Zr4MnFeZn2 (P4/mmm)

Zr4MnFeZn2 was modelled from Ti2FeZn (P4/mmm) by replacing Ti by Nb, then replacing Nb by Zr, then making a 1 + 1 superlattice of Fe and Mn (110) planes.

How was it computed?
We optimised the atoms and lattice with plane-wave r2SCAN in VASP, keeping the symmetry. We then ran LAK (VASP) on the result. For comparison we relaxed it with PBEsol (GPAW) and the machine-learned potential SevenNet-l3i5.

Computing times, on virtual CPUs of a shared Intel Xeon server
Method | k-points | One run
r2SCAN (VASP) | 8×8×5 | not given
PBEsol (GPAW) | 8×8×5 | 1.7 min on 4 CPUs
LAK (VASP) | 8×8×5 | not given
MS1 (VASP) | 8×8×5 | not given
SevenNet-l3i5 | n/a | under 1 s on 1 CPU
One run is the wall time to compute the 8-atom cell from scratch, at fixed geometry with those k-points, plus any analysis of its bands, orbitals and charges, which differs between methods.

The properties listed below are for a state with no moment on Fe or Mn. The formation energy's elemental references include antiferromagnetic fcc Mn. Optical values are for the mean permittivity over polarisations, from direct transitions, broadened by 0.1 eV or more, and lack excitons, local fields and phonons. They have a k-mesh of their own (12×12×8), which can leave them a few per cent off. Free electrons have Gaussian fillings of 0.2 eV here, and an assumed damping of 0.1 eV. In tests on known metals, the reflectance of orange or red light was typically 5 points off, but up to 30 in coloured ones such as copper and gold. In tests on known crystals, the index and extinction at 193 nm were typically 0.1 off, and at times 0.6. The density of states is a broadened average over interpolated bands, and can be 20% or more from the value at the Fermi level itself.

Where are the atoms?
Tetragonal, P4/mmm (No. 123), with a = 4.558 Å, c = 6.611 Å
Zr 4i (0, 1/2, 0.235)
Mn 1a (0, 0, 0)
Fe 1c (1/2, 1/2, 0)
Zn 1b (0, 0, 1/2), 1d (1/2, 1/2, 1/2)

What is known of its stability?
At 0 K, SevenNet-l3i5 finds almost no stiffness against one strain.

What does the calculation predict?
Property | r2SCAN | PBEsol | SevenNet-l3i5 | LAK
Formation energy (eV/atom) | −0.137 | −0.228 | −0.266 | n/a
Volume per atom (Å³) | 17.17 | 16.64 | 17.66 | n/a
Reflectance at 589 nm (%) | 55.9 | 55.3 | n/a | 54.0
Refractive index at 589 nm | 3.64 | 3.36 | n/a | 3.94
Extinction coefficient at 193 nm | 2.30 | 2.18 | n/a | 2.31
Density of states within 0.4 eV of E_F (states/eV per atom) | 0.58 | 0.76 | n/a | 0.51

It has no band gap in r2SCAN.